Relaxed structures: TiSi2C3

Films of TiSi2C3 were cut with (010) or (100) faces. Each has the bulk's composition, and bare surfaces. Indices refer to the conventional cell of the ordered crystal (Imm2). The in-plane lattice was held at the bulk's, and all atoms relaxed.

TiSi2C3 (Imm2), relaxed in HSE06:
{"group": "Imm2", "cell": {"a": 3.135, "b": 9.551, "c": 4.481}, "sites": [["C", "2a", 0, 0, 0.0279], ["C", "4d", 0, 0.3237, 0.9876], ["Si", "4d", 0, 0.1689, 0.2496], ["Ti", "2b", 0, 0.5, 0.2478]]}

TiSi2C3 (Imm2), relaxed in PBEsol:
{"group": "Imm2", "cell": {"a": 3.133, "b": 9.568, "c": 4.475}, "sites": [["C", "2a", 0, 0, 0.0279], ["C", "4d", 0, 0.3236, 0.988], ["Si", "4d", 0, 0.1687, 0.2499], ["Ti", "2b", 0, 0.5, 0.2464]]}

The (010) surface of TiSi2C3 (Imm2), 9.6 Å film, relaxed in HSE06:
12
Lattice="4.4809 0 0 0 3.135 0 0 0 21.1591" pbc="T T F"
C 0.127 0 6.578
Si 0.919 1.567 6.894
Ti 3.377 0 8.149
C 2.173 1.567 8.217
Si 1.154 1.567 9.836
C 0.093 0 9.858
Si 3.394 0 11.324
C 2.333 1.567 11.301
C 4.413 0 12.943
Ti 1.137 1.567 13.01
Si 3.159 0 14.265
C 2.367 1.567 14.581

The (010) surface of TiSi2C3 (Imm2), 9.6 Å film, relaxed in PBEsol:
12
Lattice="4.4753 0 0 0 3.133 0 0 0 21.1591" pbc="T T F"
C 0.119 0 6.557
Si 0.916 1.567 6.89
Ti 3.378 0 8.15
C 2.172 1.567 8.22
Si 1.153 1.567 9.835
C 0.094 0 9.856
Si 3.39 0 11.324
C 2.331 1.567 11.303
C 4.41 0 12.939
Ti 1.14 1.567 13.009
Si 3.154 0 14.269
C 2.357 1.567 14.602

The (010) surface of TiSi2C3 (Imm2), 9.6 Å film, relaxed in r2SCAN:
12
Lattice="4.4876 0 0 0 3.1405 0 0 0 21.1591" pbc="T T F"
C 0.133 0 6.555
Si 0.924 1.57 6.873
Ti 3.382 0 8.141
C 2.168 1.57 8.213
Si 1.153 1.57 9.834
C 0.093 0 9.862
Si 3.397 0 11.325
C 2.337 1.57 11.297
C 4.412 0 12.946
Ti 1.138 1.57 13.018
Si 3.168 0 14.286
C 2.377 1.57 14.604

The (100) surface of TiSi2C3 (Imm2), 9.4 Å film, relaxed in HSE06:
36
Lattice="4.4809 0 0 0 9.5509 0 0 0 20.8328" pbc="T T F"
Ti 1.077 0 6.34
C 2.049 4.775 6.512
C 2.159 1.59 6.594
C 2.159 7.961 6.594
Si 1.328 3.167 6.837
Si 1.328 6.384 6.837
C 4.361 0 7.991
Si 3.347 1.568 8.048
Ti 3.394 4.775 7.985
Si 3.347 7.983 8.048
C 0.012 3.071 8.095
C 0.012 6.479 8.095
Ti 1.137 0 9.573
C 2.301 1.683 9.635
C 2.145 4.775 9.644
C 2.301 7.868 9.635
Si 1.136 3.171 9.67
Si 1.136 6.38 9.67
C 4.386 0 11.189
Si 3.376 1.604 11.163
C 0.06 3.092 11.198
C 0.06 6.459 11.198
Si 3.376 7.947 11.163
Ti 3.377 4.775 11.26
C 2.252 1.704 12.738
C 2.252 7.847 12.738
Ti 1.154 0 12.848
Si 1.106 3.208 12.785
C 2.12 4.775 12.842
Si 1.106 6.343 12.785
Si 3.569 1.609 13.996
Si 3.569 7.942 13.996
C 4.4 3.186 14.239
C 4.4 6.365 14.239
C 4.29 0 14.321
Ti 3.318 4.775 14.493

The (100) surface of TiSi2C3 (Imm2), 9.4 Å film, relaxed in PBEsol:
36
Lattice="4.4753 0 0 0 9.5682 0 0 0 20.8328" pbc="T T F"
Ti 1.047 0 6.335
C 2.055 4.784 6.501
C 2.155 1.58 6.594
C 2.155 7.988 6.594
Si 1.332 3.171 6.834
Si 1.332 6.397 6.834
C 4.356 0 7.996
Ti 3.398 4.784 7.985
Si 3.34 1.569 8.052
C 0.011 3.073 8.098
C 0.011 6.495 8.098
Si 3.34 7.999 8.052
Ti 1.142 0 9.574
C 2.296 1.688 9.636
C 2.147 4.784 9.642
C 2.296 7.88 9.636
Si 1.135 3.18 9.668
Si 1.135 6.388 9.668
C 4.385 0 11.191
Si 3.373 1.604 11.165
C 0.058 3.096 11.196
C 0.058 6.472 11.196
Si 3.373 7.964 11.165
Ti 3.38 4.784 11.258
C 2.249 1.711 12.735
C 2.249 7.857 12.735
Ti 1.161 0 12.848
Si 1.102 3.215 12.78
C 2.118 4.784 12.837
Si 1.102 6.353 12.78
Si 3.569 1.613 13.999
Si 3.569 7.955 13.999
C 4.392 3.204 14.239
C 4.392 6.364 14.239
C 4.293 0 14.331
Ti 3.284 4.784 14.497

The (100) surface of TiSi2C3 (Imm2), 9.4 Å film, relaxed in r2SCAN:
36
Lattice="4.4876 0 0 0 9.5786 0 0 0 20.8328" pbc="T T F"
Ti 1.069 0 6.331
C 2.04 4.789 6.494
C 2.167 1.598 6.59
C 2.167 7.981 6.59
Si 1.326 3.176 6.819
Si 1.326 6.403 6.819
C 4.36 0 7.988
Si 3.352 1.574 8.045
Ti 3.404 4.789 7.971
Si 3.352 8.005 8.045
C 0.017 3.074 8.092
C 0.017 6.504 8.092
Ti 1.141 0 9.576
C 2.308 1.693 9.635
C 2.146 4.789 9.637
C 2.308 7.886 9.635
Si 1.14 3.182 9.667
Si 1.14 6.397 9.667
C 4.39 0 11.196
Si 3.384 1.608 11.166
C 0.064 3.096 11.198
C 0.064 6.482 11.198
Si 3.384 7.971 11.166
Ti 3.385 4.789 11.257
C 2.261 1.715 12.741
C 2.261 7.864 12.741
Si 1.109 3.216 12.788
C 2.116 4.789 12.844
Si 1.109 6.363 12.788
Ti 1.16 0 12.862
Si 3.569 1.614 14.014
Si 3.569 7.965 14.014
C 4.41 3.191 14.243
C 4.41 6.387 14.243
C 4.283 0 14.339
Ti 3.312 4.789 14.501
